HfPdP (P-62m)

This crystal was modelled from HfPdAs (P-62m) by replacing As by P.

Structure relaxed by r2SCAN in the program VASP. Also run on that structure: the hybrid HSE06 (VASP). Relaxed separately: PBEsol (VASP) and the machine-learned potential PET-OMat-S.

Computing times, on virtual CPUs of a shared Intel Xeon server
Method | k-points | One run
r2SCAN (VASP) | 6×6×9 | not given
r2SCAN (GPAW) | 6×6×9 | 12 min on 8 CPUs
PBEsol (VASP) | 6×6×9 | not given
TM (VASP) | 6×6×9 | not given
HSE06 (VASP) | 6×6×8 | not given
PET-OMat-S | n/a | under 1 s on 1 CPU
One run is the wall time to compute the 9-atom cell from scratch, at fixed geometry with those k-points, plus any analysis of its bands, orbitals and charges, which differs between methods. HSE06 (VASP) takes its exact exchange from every second k-point along each axis.

The formation energy's elemental references include orthorhombic P. HSE06 tends to make a metal's bands too wide and its moments too large, so a GGA is often nearer to measurement. The density of states is a broadened average over interpolated bands, and can be 20% or more from the value at the Fermi level itself.

Method | Formation energy (eV/atom) | Volume per atom (Å³) | Bulk modulus (GPa) | Density of states at E_F (states/eV per atom)
r2SCAN | −1.028 | 15.67 | n/a | 0.52
HSE06 | n/a | n/a | n/a | 0.41
PBEsol | −1.075 | 15.32 | n/a | 0.55
PET-OMat-S | −0.987 | 15.86 | 160 | n/a

It has no band gap in r2SCAN, and the states at the Fermi level are mainly Hf d and Pd d. It has none in HSE06 either.

At 0 K, PET-OMat-S finds no imaginary vibration in a supercell of 72 atoms.

The crystal is hexagonal, P-62m (No. 189), with a = 6.487 Å, c = 3.869 Å. Its sites are P 1a (0, 0, 0), 2d (1/3, 2/3, 1/2); Pd 3g (0, 0.2684, 1/2); Hf 3f (0, 0.6000, 0).